Relaxed structures: BaTeSe2

In BaTeSe2, every Ba atom was replaced by Ca or Sr. Each began in the structure of BaTeSe2, and the atoms and the lattice relaxed within its symmetry.

BaTeSe2 (P4mm), relaxed in LDA (GPAW):
{"group": "P4mm", "cell": {"a": 5.302, "c": 4.193}, "sites": [["Ba", "1b", 0.5, 0.5, 0.0006], ["Se", "2c", 0, 0.5, 0.5068], ["Te", "1a", 0, 0, 0.341]]}

BaTeSe2 (P4mm), relaxed in BEEF-vdW (VASP):
{"group": "P4mm", "cell": {"a": 5.477, "c": 4.377}, "sites": [["Ba", "1a", 0, 0, 0.0024], ["Se", "2c", 0, 0.5, 0.4951], ["Te", "1b", 0.5, 0.5, 0.6521]]}

BaTeSe2 (P4mm), relaxed in HSEsol (VASP):
{"group": "P4mm", "cell": {"a": 5.337, "c": 4.262}, "sites": [["Ba", "1b", 0.5, 0.5, 0.999], ["Se", "2c", 0, 0.5, 0.5028], ["Te", "1a", 0, 0, 0.3506]]}

BaTeSe2 (P4mm), relaxed in HSE06 (VASP):
{"group": "P4mm", "cell": {"a": 5.387, "c": 4.351}, "sites": [["Ba", "1a", 0, 0, 0.0029], ["Se", "2c", 0, 0.5, 0.4986], ["Te", "1b", 0.5, 0.5, 0.6446]]}

CaTeSe2 (P4mm), unstable to distortion according to a learned potential, relaxed in LDA (GPAW):
{"group": "P4mm", "cell": {"a": 5.169, "c": 3.819}, "sites": [["Ca", "1a", 0, 0, 0.0015], ["Se", "2c", 0, 0.5, 0.4802], ["Te", "1b", 0.5, 0.5, 0.6828]]}

CaTeSe2 (P4mm), unstable to distortion according to a learned potential, relaxed in BEEF-vdW (VASP):
{"group": "P4mm", "cell": {"a": 5.345, "c": 4.012}, "sites": [["Ca", "1a", 0, 0, 0.0192], ["Se", "2c", 0, 0.5, 0.4794], ["Te", "1b", 0.5, 0.5, 0.6667]]}

CaTeSe2 (P4mm), unstable to distortion according to a learned potential, relaxed in r2SCAN (GPAW):
{"group": "P4mm", "cell": {"a": 5.274, "c": 3.963}, "sites": [["Ca", "1b", 0.5, 0.5, 0.9858], ["Se", "2c", 0, 0.5, 0.5172], ["Te", "1a", 0, 0, 0.3351]]}

CaTeSe2 (P4mm), unstable to distortion according to a learned potential, relaxed in HSE06 (VASP):
{"group": "P4mm", "cell": {"a": 5.26, "c": 3.964}, "sites": [["Ca", "1a", 0, 0, 0.0102], ["Se", "2c", 0, 0.5, 0.4851], ["Te", "1b", 0.5, 0.5, 0.6643]]}

SrTeSe2 (P4mm), relaxed in LDA (GPAW):
{"group": "P4mm", "cell": {"a": 5.235, "c": 3.973}, "sites": [["Se", "2c", 0, 0.5, 0.4878], ["Sr", "1a", 0, 0, 0.9969], ["Te", "1b", 0.5, 0.5, 0.6723]]}

SrTeSe2 (P4mm), relaxed in BEEF-vdW (VASP):
{"group": "P4mm", "cell": {"a": 5.414, "c": 4.175}, "sites": [["Se", "2c", 0, 0.5, 0.4899], ["Sr", "1a", 0, 0, 0.0034], ["Te", "1b", 0.5, 0.5, 0.6617]]}

SrTeSe2 (P4mm), relaxed in r2SCAN (GPAW):
{"group": "P4mm", "cell": {"a": 5.339, "c": 4.125}, "sites": [["Se", "2c", 0, 0.5, 0.5082], ["Sr", "1b", 0.5, 0.5, 0.9979], ["Te", "1a", 0, 0, 0.341]]}

SrTeSe2 (P4mm), relaxed in HSEsol (VASP):
{"group": "P4mm", "cell": {"a": 5.277, "c": 4.058}, "sites": [["Se", "2c", 0, 0.5, 0.508], ["Sr", "1b", 0.5, 0.5, 0.0003], ["Te", "1a", 0, 0, 0.3389]]}

SrTeSe2 (P4mm), relaxed in HSE06 (VASP):
{"group": "P4mm", "cell": {"a": 5.326, "c": 4.131}, "sites": [["Se", "2c", 0, 0.5, 0.5066], ["Sr", "1b", 0.5, 0.5, 0.998], ["Te", "1a", 0, 0, 0.344]]}

CaTeSe2 (P4mm), held on the lattice of BaTeSe2, relaxed in PBEsol (VASP):
{"group": "P4mm", "cell": {"a": 5.348, "c": 4.244}, "sites": [["Ca", "1b", 0.5, 0.5, 0.8877], ["Se", "2c", 0, 0.5, 0.5453], ["Te", "1a", 0, 0, 0.3769]]}

CaTeSe2 (P4mm), held on the lattice of BaTeSe2, relaxed in LDA (GPAW):
{"group": "P4mm", "cell": {"a": 5.302, "c": 4.193}, "sites": [["Ca", "1a", 0, 0, 0.111], ["Se", "2c", 0, 0.5, 0.4545], ["Te", "1b", 0.5, 0.5, 0.6249]]}

CaTeSe2 (P4mm), held on the lattice of BaTeSe2, relaxed in BEEF-vdW (VASP):
{"group": "P4mm", "cell": {"a": 5.477, "c": 4.377}, "sites": [["Ca", "1a", 0, 0, 0.1313], ["Se", "2c", 0, 0.5, 0.4498], ["Te", "1b", 0.5, 0.5, 0.6138]]}

CaTeSe2 (P4mm), held on the lattice of BaTeSe2, relaxed in r2SCAN (GPAW):
{"group": "P4mm", "cell": {"a": 5.409, "c": 4.363}, "sites": [["Ca", "1b", 0.5, 0.5, 0.8622], ["Se", "2c", 0, 0.5, 0.5498], ["Te", "1a", 0, 0, 0.3934]]}

CaTeSe2 (P4mm), held on the lattice of BaTeSe2, relaxed in HSE06 (VASP):
{"group": "P4mm", "cell": {"a": 5.387, "c": 4.351}, "sites": [["Ca", "1a", 0, 0, 0.1384], ["Se", "2c", 0, 0.5, 0.4512], ["Te", "1b", 0.5, 0.5, 0.6039]]}
